Relaxed structures: NbReB4

In NbReB4, every Nb atom was replaced by Zr or Ta. Each began in the structure of NbReB4, and the atoms and the lattice relaxed within its symmetry.

ZrReB4 (P-6m2), held on the lattice of NbReB4, relaxed in LDA (Quantum ESPRESSO):
{"group": "P-6m2", "cell": {"a": 2.996, "c": 14.042}, "sites": [["B", "1b", 0, 0, 0.5], ["B", "1c", "1/3", "2/3", 0], ["B", "1e", "2/3", "1/3", 0], ["B", "1f", "2/3", "1/3", 0.5], ["B", "2g", 0, 0, 0.2843], ["B", "2h", "1/3", "2/3", 0.2462], ["Re", "2h", "1/3", "2/3", 0.3946], ["Zr", "2g", 0, 0, 0.1206]]}
